Relaxed structures from a DFT study of SiGe (F-43m) with In on 6.25% of the Ge sites (1.5×10²¹ cm⁻³); ordered alloy, periodic array of neutral dopants, at the undoped r2SCAN lattice

They can include metastable forms, forms that only their symmetry keeps from distorting, and reference structures, such as a clean host or a free molecule. Many lattices were held, and may come from another functional.

A doped cell (Ge15InSi16), relaxed in r2SCAN on the undoped crystal's lattice:
{"group": "I-43m", "cell": {"a": 11.094}, "sites": [["Ge", "6b", 0, 0, 0.5], ["Ge", "24g", 0.001, 0.2519, 0.2519], ["In", "2a", 0, 0, 0], ["Si", "8c", 0.1311, 0.1311, 0.1311], ["Si", "24g", 0.1236, 0.1236, 0.6253]]}
